Relaxed structures from a DFT study of Mo on Zr's site in ZrO2 (P42/nmc)

They can include metastable forms and reference structures, such as a clean host or a free molecule. Learned potentials proposed many of the starting structures, and made any amorphous part.

A periodic cell (MoO40Zr19, charge +2), relaxed in DD-RSH-CAM:
60
Lattice="3.6008 7.2017 -5.2272 3.6008 7.2017 5.2272 7.2017 -3.6008 -5.2272" pbc="T T T"
O 9.966 2.818 -8.113
O 8.065 4.449 -7.577
Zr 6.288 4.469 -6.596
Zr 9.856 4.485 -6.452
O 6.281 6.232 -5.57
O 9.891 2.637 -5.483
O 6.321 2.762 -5.483
O 13.457 9.94 -5.495
O 9.861 6.337 -5.448
O 8.005 0.91 -4.982
O 4.322 4.415 -5.02
O 8.204 4.489 -4.981
O 11.824 8.038 -4.96
O 8.007 8.12 -4.858
Zr 8.134 -0.87 -3.96
Zr 4.5 6.191 -4
Zr 8.071 6.268 -3.959
Zr 8.105 10.01 -3.997
Zr 4.535 2.667 -3.886
Zr 8.103 2.699 -3.923
Zr 11.705 9.9 -3.923
Zr 11.596 6.302 -3.846
O 2.683 2.603 -2.987
O 6.284 6.103 -2.975
O 6.32 10.102 -2.978
O 9.892 2.6 -2.864
O 6.314 2.797 -2.863
O 9.843 9.781 -2.885
O 6.387 -1.084 -2.824
O 9.819 6.482 -2.825
O 8.041 0.914 -2.361
O 4.466 4.455 -2.396
O 8.166 4.484 -2.362
O 11.743 8.149 -2.351
O 8.141 11.745 -2.397
O 4.571 0.873 -2.272
O 4.762 8.11 -2.201
O 7.844 8.092 -2.198
Zr 2.716 4.531 -1.369
Zr 6.319 4.452 -1.392
Zr 6.289 11.749 -1.392
Zr 2.702 0.899 -1.31
Mo 6.303 8.099 -1.309
Zr 6.335 0.885 -1.249
Zr 9.873 4.514 -1.248
Zr 9.951 8.115 -1.224
O 6.297 6.559 -0.416
O 6.316 9.64 -0.419
O 6.353 2.66 -0.267
O 2.729 2.767 -0.345
O 9.951 6.262 -0.222
O 4.685 4.585 0.207
O 7.985 4.561 0.268
O 1 0.879 0.367
O 4.308 8.119 0.357
O 8.306 8.082 0.361
Zr 4.47 6.333 1.343
Zr 8.213 6.298 1.381
O 6.323 6.396 2.242
O 4.434 8.124 2.953

A periodic cell (MoO40Zr19, charge +1, net moment 1 μB), relaxed in DD-RSH-CAM:
60
Lattice="3.6008 7.2017 -5.2272 3.6008 7.2017 5.2272 7.2017 -3.6008 -5.2272" pbc="T T T"
O 9.942 2.803 -8.127
O 8.081 4.468 -7.563
Zr 6.306 4.486 -6.571
Zr 9.901 4.498 -6.486
O 6.296 6.26 -5.557
O 6.315 2.75 -5.505
O 9.901 2.662 -5.505
O 9.881 6.34 -5.486
O 13.468 9.931 -5.509
O 8.023 0.91 -4.959
O 4.371 4.46 -4.98
O 8.191 4.499 -4.958
O 8.033 8.121 -4.884
O 11.812 8.062 -4.946
Zr 4.508 6.244 -3.956
Zr 8.1 9.969 -3.959
Zr 8.126 -0.875 -3.95
Zr 4.521 2.685 -3.905
Zr 8.104 2.705 -3.919
Zr 8.086 6.285 -3.949
Zr 11.636 6.305 -3.879
Zr 11.704 9.906 -3.923
O 2.689 2.631 -2.96
O 6.301 6.148 -2.96
O 6.309 10.054 -2.957
O 6.36 -1.039 -2.864
O 9.903 2.622 -2.886
O 6.308 2.787 -2.886
O 9.852 6.444 -2.862
O 9.866 9.805 -2.899
O 4.47 4.482 -2.359
O 8.139 11.727 -2.36
O 4.551 0.886 -2.288
O 8.062 0.916 -2.339
O 8.15 4.491 -2.34
O 11.73 8.141 -2.335
O 4.682 8.089 -2.217
O 7.928 8.112 -2.213
Zr 6.31 4.499 -1.358
Zr 6.299 11.713 -1.36
Zr 2.707 0.905 -1.308
Zr 6.324 0.908 -1.273
Zr 2.703 4.525 -1.343
Zr 9.887 4.501 -1.274
Mo 6.304 8.108 -1.311
Zr 9.91 8.114 -1.256
O 6.283 6.485 -0.404
O 6.338 9.729 -0.402
O 6.346 2.679 -0.281
O 2.715 2.751 -0.328
O 9.934 6.269 -0.259
O 4.64 4.551 0.248
O 0.977 0.889 0.341
O 8.001 4.548 0.281
O 4.353 8.122 0.341
O 8.267 8.091 0.346
Zr 4.487 6.326 1.32
Zr 8.175 6.307 1.35
O 6.317 6.377 2.267
O 4.46 8.12 2.937

A periodic cell (MoO40Zr19, net moment 2 μB), relaxed in DD-RSH-CAM:
60
Lattice="3.6008 7.2017 -5.2272 3.6008 7.2017 5.2272 7.2017 -3.6008 -5.2272" pbc="T T T"
O 9.919 2.75 -8.142
O 8.097 4.479 -7.543
Zr 6.318 4.498 -6.545
Zr 9.937 4.498 -6.541
O 6.305 2.716 -5.528
O 9.906 2.682 -5.528
O 6.295 6.287 -5.52
O 9.906 6.312 -5.533
O 13.484 9.91 -5.528
O 8.075 0.896 -4.931
O 4.439 4.491 -4.927
O 8.131 4.502 -4.932
O 8.08 8.104 -4.932
O 11.755 8.087 -4.929
Zr 8.11 -0.903 -3.918
Zr 4.5 2.691 -3.928
Zr 8.104 2.699 -3.92
Zr 4.514 6.296 -3.914
Zr 8.094 6.3 -3.917
Zr 11.699 6.29 -3.928
Zr 8.093 9.905 -3.911
Zr 11.706 9.9 -3.921
O 6.311 -0.966 -2.918
O 2.7 2.676 -2.914
O 6.298 2.728 -2.914
O 9.909 2.669 -2.914
O 6.304 6.24 -2.897
O 9.893 6.364 -2.919
O 9.892 9.85 -2.915
O 6.301 9.962 -2.897
O 4.517 0.889 -2.324
O 8.086 0.903 -2.317
O 4.49 4.499 -2.311
O 8.123 4.496 -2.317
O 4.584 8.097 -2.313
O 8.023 8.105 -2.314
O 11.713 8.121 -2.316
O 8.12 11.701 -2.311
Zr 2.701 0.896 -1.311
Zr 6.308 0.909 -1.3
Zr 2.69 4.503 -1.319
Zr 6.308 4.531 -1.306
Zr 9.904 4.488 -1.301
Mo 6.304 8.099 -1.304
Zr 9.873 8.101 -1.315
Zr 6.303 11.672 -1.307
O 2.712 2.711 -0.294
O 6.326 2.69 -0.302
O 9.904 6.287 -0.306
O 6.307 6.378 -0.304
O 6.302 9.823 -0.305
O 0.924 0.897 0.297
O 4.566 4.507 0.299
O 8.053 4.512 0.298
O 4.449 8.1 0.278
O 8.159 8.101 0.277
Zr 4.506 6.308 1.301
Zr 8.108 6.309 1.297
O 6.307 6.323 2.312
O 4.49 8.111 2.903

A periodic cell (MoO40Zr19, charge -1, net moment 1 μB), relaxed in DD-RSH-CAM:
60
Lattice="3.6008 7.2017 -5.2272 3.6008 7.2017 5.2272 7.2017 -3.6008 -5.2272" pbc="T T T"
O 9.907 2.707 -8.15
O 8.107 4.492 -7.538
Zr 9.945 4.507 -6.555
Zr 6.326 4.505 -6.524
O 9.896 6.319 -5.559
O 6.32 2.707 -5.546
O 9.889 2.692 -5.546
O 6.303 6.305 -5.503
O 13.498 9.898 -5.534
O 8.088 8.107 -4.956
O 8.108 0.89 -4.912
O 4.493 4.5 -4.905
O 8.098 4.508 -4.912
O 11.712 8.098 -4.922
Zr 8.117 -0.919 -3.91
Zr 4.486 2.687 -3.935
Zr 8.104 2.699 -3.922
Zr 4.521 6.317 -3.898
Zr 8.091 6.317 -3.909
Zr 11.721 6.282 -3.946
Zr 8.086 9.884 -3.898
Zr 11.705 9.901 -3.922
O 6.304 -0.913 -2.939
O 2.697 2.683 -2.889
O 6.295 2.695 -2.932
O 9.913 2.704 -2.933
O 6.305 6.214 -2.877
O 9.904 6.309 -2.939
O 9.901 9.892 -2.923
O 6.302 9.986 -2.877
O 4.514 8.098 -2.379
O 8.094 8.101 -2.379
O 4.499 0.898 -2.342
O 8.097 0.915 -2.299
O 4.483 4.49 -2.286
O 8.112 4.484 -2.299
O 11.703 8.107 -2.311
O 8.124 11.71 -2.286
Zr 2.703 0.899 -1.309
Zr 6.299 0.92 -1.321
Zr 2.682 4.495 -1.296
Zr 6.296 4.539 -1.291
Zr 9.91 4.478 -1.321
Mo 6.304 8.1 -1.308
Zr 9.865 8.094 -1.327
Zr 6.311 11.661 -1.291
O 2.703 2.694 -0.276
O 6.311 2.702 -0.307
O 9.914 6.28 -0.332
O 6.307 6.31 -0.239
O 6.301 9.891 -0.238
O 0.916 0.893 0.271
O 4.513 4.499 0.322
O 8.096 4.502 0.305
O 4.419 8.099 0.259
O 8.188 8.102 0.259
Zr 4.521 6.313 1.292
Zr 8.088 6.318 1.281
O 6.31 6.315 2.339
O 4.509 8.1 2.886

A periodic cell (MoO40Zr19, charge -2, net moment 2 μB), relaxed in DD-RSH-CAM:
60
Lattice="3.6008 7.2017 -5.2272 3.6008 7.2017 5.2272 7.2017 -3.6008 -5.2272" pbc="T T T"
O 9.85 2.382 -8.331
O 8.169 4.467 -7.572
Zr 6.309 4.479 -6.558
Zr 9.895 4.694 -6.408
O 9.726 2.71 -5.686
O 13.635 9.858 -5.653
O 6.431 2.701 -5.566
O 6.226 6.251 -5.54
O 9.681 6.483 -5.404
O 11.773 8.086 -4.997
O 8.062 0.829 -4.938
O 4.513 4.391 -4.945
O 8.088 4.566 -4.925
O 7.81 8.147 -4.707
Zr 8.136 2.696 -4.013
Zr 4.46 6.261 -3.989
Zr 8.086 10.016 -3.955
Zr 8.088 -0.956 -3.887
Zr 11.743 6.286 -3.91
Zr 11.631 9.872 -3.915
Zr 4.513 2.637 -3.839
Zr 8.146 6.327 -3.824
O 9.947 2.968 -3.086
O 6.369 2.699 -2.913
O 2.695 2.76 -2.863
O 9.974 6.162 -2.871
O 6.246 6.319 -2.897
O 6.301 9.805 -2.851
O 9.865 9.989 -2.932
O 6.307 -0.801 -2.832
O 8.278 1.085 -2.435
O 4.267 7.942 -2.42
O 11.614 8.063 -2.358
O 4.538 4.46 -2.305
O 8.079 4.574 -2.287
O 8.044 11.693 -2.338
O 4.521 1.006 -2.154
O 8.223 7.924 -2.164
Mo 6.256 8.035 -1.611
Zr 6.502 0.92 -1.415
Zr 9.961 4.42 -1.428
Zr 2.658 4.541 -1.409
Zr 6.3 4.555 -1.271
Zr 2.769 0.932 -1.153
Zr 6.307 11.45 -1.191
Zr 9.923 8.001 -1.149
O 6.253 2.668 -0.28
O 6.348 6.393 -0.271
O 2.729 2.8 -0.25
O 9.953 6.149 -0.226
O 6.42 9.68 -0.176
O 1.012 0.9 0.3
O 8.053 4.439 0.285
O 4.545 4.6 0.28
O 4.237 8.134 0.347
O 8.469 8.048 0.524
Zr 8.129 6.219 1.29
Zr 4.591 6.385 1.327
O 6.37 6.224 2.328
O 4.636 8.071 2.906

A periodic cell (MoO40Zr19, charge -2), relaxed in DD-RSH-CAM:
60
Lattice="3.6008 7.2017 -5.2272 3.6008 7.2017 5.2272 7.2017 -3.6008 -5.2272" pbc="T T T"
O 9.908 2.488 -8.206
O 8.2 4.489 -7.548
Zr 6.375 4.511 -6.521
Zr 9.978 4.522 -6.498
O 6.449 2.695 -5.592
O 9.786 2.69 -5.611
O 9.978 6.337 -5.579
O 13.579 9.87 -5.576
O 6.277 6.311 -5.453
O 8.077 8.079 -4.959
O 8.139 0.843 -4.918
O 4.569 4.457 -4.86
O 8.087 4.558 -4.915
O 11.695 8.11 -4.936
Zr 8.109 2.697 -3.96
Zr 4.507 6.334 -3.952
Zr 11.695 6.271 -3.965
Zr 8.158 -0.948 -3.89
Zr 8.095 9.856 -3.915
Zr 11.699 9.891 -3.913
Zr 4.427 2.682 -3.842
Zr 8.036 6.33 -3.849
O 6.333 -0.754 -2.956
O 6.31 2.569 -2.984
O 9.919 2.844 -3.013
O 9.887 6.144 -2.961
O 9.905 10.032 -2.946
O 2.636 2.702 -2.808
O 6.255 6.185 -2.834
O 6.331 9.979 -2.827
O 4.389 8.062 -2.489
O 8.194 8.094 -2.448
O 4.472 0.944 -2.32
O 8.186 0.973 -2.294
O 8.046 4.445 -2.287
O 11.618 8.066 -2.33
O 4.496 4.341 -2.218
O 8.12 11.8 -2.231
Zr 6.35 0.938 -1.388
Zr 9.893 4.446 -1.387
Zr 2.711 0.901 -1.266
Zr 2.634 4.477 -1.313
Mo 6.285 8.096 -1.325
Zr 9.843 8.078 -1.274
Zr 6.271 4.571 -1.233
Zr 6.344 11.589 -1.22
O 6.287 2.703 -0.316
O 9.888 6.261 -0.349
O 2.727 2.679 -0.221
O 6.334 6.252 -0.111
O 6.309 9.918 -0.096
O 0.924 0.911 0.235
O 8.166 4.468 0.304
O 4.411 8.063 0.266
O 8.224 8.116 0.285
O 4.474 4.513 0.369
Zr 8.123 6.307 1.262
Zr 4.595 6.303 1.372
O 6.385 6.266 2.413
O 4.559 8.044 2.885
